Sr3CoIrO6 (R-3c)

The starting structure is that of Sr3ZnIrO6 (R-3c), with Zn replaced by Co.

The geometry is from PBEsol (VASP, 520 eV cutoff) under symmetry constraints. Values from the machine-learned potential CHGNet 0.3.0 follow a separate relaxation.

Computing times, on virtual CPUs of a shared server
Method | k-points | One run
PBEsol (VASP) | 5×5×5 | 3.4 min on 12 CPUs
CHGNet 0.3.0 | n/a | under 1 s on 1 CPU
One run is the wall time to compute the 22-atom cell from scratch, at fixed geometry with those k-points, plus any analysis of its bands, orbitals and charges, which differs between methods.

PBEsol often misses the gap of magnetic compounds like this one. The density of states is a broadened average over interpolated bands, and can be 20% or more from the value at the Fermi level itself. The spins were started parallel, and another order may lie lower.

Trigonal, R-3c (No. 167, hexagonal axes), with a = 9.551 Å, c = 11.004 Å
O 36f (0.1725, 0.0213, 0.1172)
Co 6a (0, 0, 1/4)
Sr 18e (0, 0.3664, 1/4)
Ir 6b (0, 0, 0)

Property | PBEsol | CHGNet 0.3.0
Formation energy (eV/atom) | −2.005 | n/a
Spin moment per atom (μB) | 0.36 | n/a
Volume per atom (Å³) | 13.17 | 13.90
Bulk modulus (GPa) | n/a | 90
Density of states within 0.4 eV of E_F (states/eV per atom) | 0.48 | n/a

It has no band gap in PBEsol, and the states at the Fermi level are mainly Co d and O p.

The measured lattice constant a is 9.59759 Å at 4 K (Mikhailova et al., 2012), while PBEsol gives 9.551 Å. The measured lattice constant c is 11.1384 Å at 4 K (Mikhailova et al., 2012), while PBEsol gives 11.004 Å. The measured volume per atom is 13.46 Å³ at 4 K (Mikhailova et al., 2012), while PBEsol gives 13.17 Å³. The measured ordered moment of Co is 3.6 μB at 4 K (Mikhailova et al., 2012; it includes the orbital moment), while PBEsol gives 2.61 μB.

At 0 K, CHGNet 0.3.0 finds no imaginary vibration at the zone centre.